Er2Co3CrGe4 (P-4m2)

The starting structure is that of Nd2FeCo3Si4 (P-4m2), with Nd replaced by Er, Fe replaced by Cr, and Si replaced by Ge.

VASP relaxed the atoms and the lattice in PBE, with PBE PAW potentials (Cr_pv, Co, Ge_d, Er_3), a 520 eV cutoff, Gaussian smearing of 0.1 eV and 7×7×1 k-points along the computed cell's own vectors. The spins are collinear and spin–orbit coupling is left out, so no moment has an orbital part. An atom's moment is the part within a sphere round it, so the atoms' moments needn't add up to the cell's. In a test, such moments on V to Ni lay typically 0.2 to 0.4 μB from measured ordered moments. In a test, a search of spin orders like the one below ended with antiparallel spins for three in four known antiferromagnets, and with parallel ones for seven in eight ferromagnets.

Computing times, on virtual CPUs of a shared Intel Xeon server
Method | k-points | Work | Runs | Total CPU time
PBE (VASP) | 7×7×1 | 1 cell of 20 atoms, relaxed | 7 | 3.7 h
A total includes any relaxation, mostly from another method's geometry, and further runs for band edges, spin states, other properties or references, whose cells and meshes can differ.

The 4f electrons of Er are frozen in the core, as in Er³⁺, so no computed moment includes theirs. By Hund's rules the free ion has 9 μB, from spin and orbit together, and a crystal's field can lower that. The PBE formation energy is against the pure elements, each relaxed by the same method, and has no fitted corrections. In a test on known compounds, such values lay typically 0.05 eV per atom from measured enthalpies, and over 0.18 in one case of ten. It doesn't show whether the crystal is stable against other compounds.

The crystal is tetragonal (P-4m2). Its 20-atom cell in extended XYZ format, in Å:
20
Lattice="3.9507 0 0 0 3.9507 0 0 0 20.6168" pbc="T T T"
Cr 1.975 1.975 0
Cr 1.975 1.975 10.308
Co 0 0 5.154
Co 0 0 0
Co 1.975 1.975 5.154
Co 0 0 15.463
Co 0 0 10.308
Co 1.975 1.975 15.463
Ge 0 1.975 8.944
Ge 1.975 0 3.918
Ge 1.975 0 1.364
Ge 0 1.975 6.391
Ge 0 1.975 19.253
Ge 1.975 0 14.226
Ge 1.975 0 11.673
Ge 0 1.975 16.699
Er 1.975 0 7.674
Er 0 1.975 2.634
Er 1.975 0 17.983
Er 0 1.975 12.943

Spin moments in μB, without the 4f electrons of Er, in the same order of atoms:
PBE: 2.28 −2.28 0.00 0.36 0.00 0.00 −0.36 0.00 0.05 0.00 −0.05 0.00 −0.05 0.00 0.05 0.00 0.02 −0.02 −0.02 0.02

Net spin moment of the 20-atom cell, without the 4f electrons of Er: PBE gives 0.00 μB
Formation energy: PBE gives −0.527 eV/atom
Volume: PBE gives 16.09 Å³ per atom

In PBE the state given has antiparallel spins that cancel, and no gap or one of under 0.1 eV. Its spins started with sizes of 3 μB on Cr and 2.5 μB on some of the Co. The cell was doubled to hold this order. The crystal was first relaxed from a start with parallel spins, and two other patterns of signs were then tried at that geometry. The lower lay 1 meV per atom of Co or Cr below the first state, so it was relaxed in its turn and is the one given. The first had parallel spins, with a net moment of 4.81 μB for this cell. So small a difference leaves the true order open. The relaxation kept the symmetry of the atoms and their starting spins. Any distortions of under 0.02 Å were then averaged out.